Relaxed structures from a DFT study of Hf on As's site in As2Se3 (C2/m)

They can include metastable forms and reference structures, such as a clean host or a free molecule. Learned potentials proposed many of the starting structures, and made any amorphous part.

A periodic cell (As39HfSe60, charge -1), relaxed in r2SCAN+rVV10:
100
Lattice="-13.6814 0 -0.0324 -6.0329 9.333 -9.487 -6.0329 -9.333 -9.487" pbc="T T T"
Se -13.921 0.02 -18.619
As -16.265 0.034 -17.635
Se -11.816 -1.874 -16.244
Se -18.7 0.01 -16.237
Se -11.807 1.849 -16.207
Se -15.445 -1.855 -15.837
Se -22.236 0.006 -15.826
Se -15.499 1.874 -15.813
As -10.868 -3.755 -14.907
As -17.66 -1.858 -14.883
As -17.747 1.894 -14.851
As -10.824 3.746 -14.893
As -10.76 0.022 -14.843
As -20.827 -2.198 -13.663
As -14.099 -3.731 -13.602
As -14.06 0.003 -13.588
As -14.114 3.738 -13.613
As -20.68 1.901 -12.976
Se -9.429 1.87 -12.774
Se -16.327 -3.73 -12.67
Se -9.341 -1.842 -12.651
Se -16.3 -0.006 -12.69
Se -16.339 3.745 -12.673
Se -9.478 5.652 -12.65
Se -9.516 -5.617 -12.638
Se -19.903 -4.023 -12.309
Se -19.692 -0.633 -12.257
Se -13.091 5.597 -12.258
Se -13.102 -5.594 -12.238
Se -13.072 -1.867 -12.234
Se -13.084 1.875 -12.229
Se -19.905 4.105 -12.001
Hf -8.268 0.188 -11.096
As -8.766 -7.469 -10.754
As -15.564 -5.61 -10.802
As -8.695 -3.782 -10.802
As -15.554 -1.896 -10.787
As -15.58 1.86 -10.839
As -8.691 3.89 -10.784
As -15.563 5.619 -10.794
As -8.785 7.537 -10.782
Se -10.823 0.04 -9.954
Se -11.007 -3.705 -9.863
Se -17.919 1.84 -9.905
Se -11.083 -7.453 -9.798
Se -17.887 -5.618 -9.809
Se -17.869 -1.928 -9.818
Se -11.069 3.755 -9.805
Se -17.877 5.641 -9.815
Se -11.094 7.482 -9.82
Se -14.675 -7.463 -9.18
Se -14.662 -3.751 -9.175
Se -7.788 -1.81 -9.238
Se -14.707 0.005 -9.175
Se -7.781 1.947 -9.174
Se -14.724 3.73 -9.179
Se -14.666 7.481 -9.178
Se -7.871 -5.621 -9.132
Se -7.898 5.652 -9.149
As -10.09 -1.764 -8.309
As -10.145 1.855 -8.289
As -16.996 -7.464 -8.163
As -16.996 -3.772 -8.159
As -17.047 -0.024 -8.237
As -17.063 3.735 -8.243
As -10.23 5.604 -8.16
As -10.197 -5.563 -8.143
As -16.999 7.505 -8.149
Se -5.81 -3.74 -6.81
Se -12.643 -1.851 -6.811
Se -5.873 -0.003 -6.804
Se -12.637 1.86 -6.819
Se -5.862 3.746 -6.775
Se -12.664 5.601 -6.762
Se -12.675 -5.57 -6.746
Se -16.298 -1.854 -6.353
Se -16.322 1.846 -6.381
Se -16.283 5.531 -6.375
Se -16.239 -5.612 -6.349
Se -9.408 -3.724 -6.328
Se -9.399 0.007 -6.341
Se -9.421 3.753 -6.331
As -11.645 0.003 -5.452
As -11.644 -3.679 -5.42
As -4.868 -1.852 -5.439
As -4.868 1.861 -5.433
As -11.651 3.712 -5.424
As -14.931 3.554 -4.153
As -14.844 -3.643 -4.072
As -8.075 -1.865 -4.122
As -14.94 -0.001 -4.139
As -8.081 1.868 -4.118
Se -10.299 -1.859 -3.181
Se -3.508 0.015 -3.166
Se -10.305 1.871 -3.183
Se -13.909 -1.758 -2.758
Se -7.067 0.007 -2.756
Se -13.921 1.783 -2.754
As -9.527 -0.003 -1.31
Se -11.851 -0.011 -0.314

A periodic cell (As19HfSe30, charge +1), relaxed in HSE06:
50
Lattice="-0.8078 0 9.4708 6.8407 -9.333 0.0162 6.8407 9.333 0.0162" pbc="T T T"
Se 4.996 -5.651 0.32
Se 5.096 -1.906 0.303
Se 5.114 1.86 0.278
Se 5.034 5.63 0.279
Se 11.834 -0.003 0.352
As 9.567 -3.682 1.289
As 2.802 -1.917 1.324
As 9.552 0.005 1.337
As 2.826 1.842 1.305
As 9.539 3.686 1.325
Se 7.158 -7.468 2.735
Se 7.091 -3.791 2.685
Se 7.03 -0.022 2.68
Se 7.036 3.734 2.679
Se 7.131 7.447 2.721
Se 3.431 -3.775 3.215
Se 10.235 -1.862 3.243
Se 3.485 -0.035 3.24
Se 10.216 1.853 3.221
Se 3.489 3.718 3.329
As 7.983 -1.891 4.019
As 7.965 1.853 4.016
As 8.064 -5.623 4.118
As 1.24 -0.02 4.055
As 8.037 5.579 4.075
As 4.674 1.98 5.25
As 4.823 -5.637 5.425
As 4.776 -1.935 5.39
As 11.665 0 5.439
As 4.778 5.636 5.376
Se 2.56 -1.887 6.334
Se 9.441 -0.006 6.333
Se 2.533 1.851 6.331
Se 9.426 -3.718 6.367
Se 9.446 3.705 6.352
Se 5.772 3.743 6.62
Se 5.799 -3.767 6.729
Se 5.707 -0.02 6.677
Se 5.789 -7.489 6.778
Se 5.773 7.481 6.765
Hf 3.426 -0.024 8.085
As 3.367 -3.86 8.192
As 10.208 -1.83 8.169
As 10.179 1.813 8.179
As 3.383 3.835 8.163
Se 7.957 -5.617 9.218
Se 7.899 -1.903 9.212
Se 7.883 1.834 9.191
Se 7.925 5.593 9.207
Se 1.099 0.009 9.264

A periodic cell (As19HfSe30, charge -1), relaxed in HSE06:
50
Lattice="-0.8078 0 9.4708 6.8407 -9.333 0.0162 6.8407 9.333 0.0162" pbc="T T T"
Se 5.092 -1.886 0.208
Se 5.083 1.868 0.218
Se 4.98 -5.661 0.3
Se 11.808 0.05 0.328
Se 5.002 5.607 0.302
As 2.774 1.91 1.201
As 9.544 3.704 1.201
As 2.803 -1.9 1.426
As 9.64 -3.504 1.46
As 9.614 -0.096 1.521
Se 6.976 -3.778 2.718
Se 6.963 0.004 2.724
Se 7.18 -7.46 2.821
Se 7.061 3.743 2.806
Se 7.277 7.448 2.759
Se 10.4 -1.834 3.052
Se 3.534 -3.757 3.23
Se 3.593 -0.002 3.233
Se 10.232 1.784 3.307
Se 3.481 3.806 3.367
As 1.373 0.001 4.095
As 7.983 1.851 4.091
As 8.065 -5.573 4.158
As 7.335 -1.894 4.227
As 8.173 5.57 4.175
As 4.967 -1.898 5.088
As 4.682 1.989 5.265
As 4.765 -5.626 5.353
As 4.683 5.643 5.423
As 11.543 0.011 5.464
Se 9.39 3.739 6.242
Se 2.509 1.851 6.27
Se 9.326 -3.696 6.429
Se 9.332 -0.034 6.397
Se 2.31 -1.837 6.505
Se 5.733 -3.723 6.624
Se 5.635 -0.005 6.617
Se 5.74 3.791 6.633
Se 5.749 -7.481 6.713
Se 5.68 7.498 6.793
As 3.244 -3.581 8.001
Hf 3.335 -0.03 8.055
As 10.113 -1.773 8.152
As 3.292 3.892 8.216
As 10.152 1.883 8.273
Se 7.855 1.974 9.148
Se 7.884 -5.702 9.172
Se 7.866 -1.876 9.268
Se 1.044 0.023 9.347
Se 7.89 5.635 9.284

A periodic cell (As19HfSe30, charge +1), relaxed in DD-RSH-CAM:
50
Lattice="-0.8078 0 9.4708 6.8407 -9.333 0.0162 6.8407 9.333 0.0162" pbc="T T T"
Se 5.002 -5.653 0.316
Se 5.103 -1.908 0.304
Se 11.84 -0.004 0.349
Se 5.121 1.863 0.281
Se 5.039 5.631 0.275
As 9.561 -3.684 1.288
As 2.796 -1.917 1.33
As 9.548 0.004 1.337
As 2.82 1.846 1.312
As 9.535 3.687 1.325
Se 7.164 -7.467 2.739
Se 7.09 -3.792 2.683
Se 7.034 -0.022 2.677
Se 7.038 3.736 2.677
Se 7.136 7.447 2.725
Se 3.438 -3.777 3.221
Se 10.239 -1.864 3.248
Se 3.492 -0.034 3.248
Se 10.221 1.855 3.228
Se 3.497 3.723 3.328
As 7.982 -1.892 4.028
As 7.964 1.854 4.024
As 8.066 -5.621 4.13
As 1.241 -0.02 4.069
As 8.039 5.579 4.089
As 4.672 1.979 5.239
As 4.82 -5.637 5.414
As 4.774 -1.933 5.379
As 11.663 -0.001 5.428
As 4.774 5.634 5.365
Se 2.552 -1.888 6.329
Se 9.437 -0.006 6.324
Se 2.526 1.851 6.325
Se 9.44 3.703 6.346
Se 9.419 -3.717 6.361
Se 5.766 3.741 6.624
Se 5.794 -3.765 6.732
Se 5.713 -0.019 6.667
Se 5.785 -7.489 6.778
Se 5.771 7.48 6.765
Hf 3.432 -0.025 8.087
As 3.372 -3.855 8.189
As 10.213 -1.831 8.165
As 10.184 1.814 8.176
As 3.388 3.829 8.159
Se 7.95 -5.62 9.219
Se 7.892 -1.9 9.212
Se 7.877 1.833 9.193
Se 7.92 5.596 9.21
Se 1.099 0.008 9.27

A periodic cell (As19HfSe30, charge -1), relaxed in DD-RSH-CAM:
50
Lattice="-0.8078 0 9.4708 6.8407 -9.333 0.0162 6.8407 9.333 0.0162" pbc="T T T"
Se 5.09 -1.879 0.21
Se 5.084 1.874 0.22
Se 4.977 -5.643 0.263
Se 11.826 0.049 0.317
Se 5.018 5.62 0.296
As 2.763 1.914 1.234
As 9.529 3.699 1.209
As 2.792 -1.889 1.401
As 9.627 -3.533 1.479
As 9.604 -0.1 1.505
Se 6.985 -3.767 2.687
Se 6.976 0.015 2.71
Se 7.199 -7.459 2.822
Se 7.068 3.746 2.79
Se 7.268 7.462 2.79
Se 10.382 -1.833 3.067
Se 3.551 -3.747 3.236
Se 3.605 -0.003 3.246
Se 10.252 1.815 3.292
Se 3.495 3.805 3.339
As 8.07 -5.56 4.139
As 1.385 -0.009 4.141
As 7.998 1.862 4.085
As 7.319 -1.89 4.206
As 8.18 5.584 4.193
As 4.94 -1.906 5.08
As 4.696 1.968 5.294
As 4.758 -5.63 5.354
As 11.536 0.016 5.443
As 4.681 5.639 5.417
Se 2.492 1.873 6.272
Se 9.376 3.731 6.256
Se 9.322 -3.689 6.417
Se 9.325 -0.026 6.385
Se 2.308 -1.83 6.488
Se 5.734 -3.728 6.63
Se 5.636 -0.003 6.631
Se 5.742 -7.482 6.723
Se 5.742 3.785 6.652
Se 5.691 7.502 6.77
As 3.277 -3.644 8.043
Hf 3.301 -0.03 8.054
As 10.14 -1.8 8.17
As 10.133 1.847 8.231
As 3.305 3.877 8.221
Se 7.885 -5.69 9.195
Se 7.843 1.959 9.153
Se 7.867 -1.87 9.276
Se 1.032 0.032 9.35
Se 7.881 5.636 9.278
